Tetragonal LaBiAl2O6 from first principles

LaBiAl2O6 was modelled from YAlO3 (I4/mcm; itself made from LaAlO3 by substitution) by replacing Y by La, then replacing 50% of the La by Bi in an ordered pattern.

Structure relaxed by PBE in the program VASP. Relaxed separately: the machine-learned potential SevenNet-0.

A machine-learned potential finds that this structure, once disturbed, distorts and gains at least 7 meV per atom. Spin-orbit coupling is left out of the properties listed below, though the crystal holds Bi.

Tetragonal, I-42m (No. 121), with a = 5.371 Å, c = 7.683 Å
O 8i (0.290, 0.290, 0.246), 4c (0, 1/2, 0)
Al 4d (0, 1/2, 1/4)
Bi 2b (0, 0, 1/2)
La 2a (0, 0, 0)

Property | Method and value
Band gap (eV) | PBE gives 2.55
Formation energy (eV/atom) | PBE gives −2.687, SevenNet-0 gives −2.710
Volume per atom (Å³) | PBE gives 11.08, SevenNet-0 gives 11.05
Harmonic-mean electron mass (m_e) | PBE gives 0.312
Mean electronic permittivity | PBE gives 5.97

In PBE the gap is nearly direct; the valence edge is mainly O p; the conduction edge is mainly Bi p.

At 0 K, PBE finds it unstable, with imaginary vibration at the zone centre (down to 127i cm⁻¹).

Computing times, on virtual CPUs of a shared server
Method | k-points | One run
PBE (VASP) | 6×6×6 | 2.4 min on 1 CPU
SevenNet-0 | n/a | under 1 s on 1 CPU
One run is the wall time to compute the 10-atom cell from scratch, at fixed geometry with those k-points, plus any analysis of its bands, orbitals and charges, which differs between methods.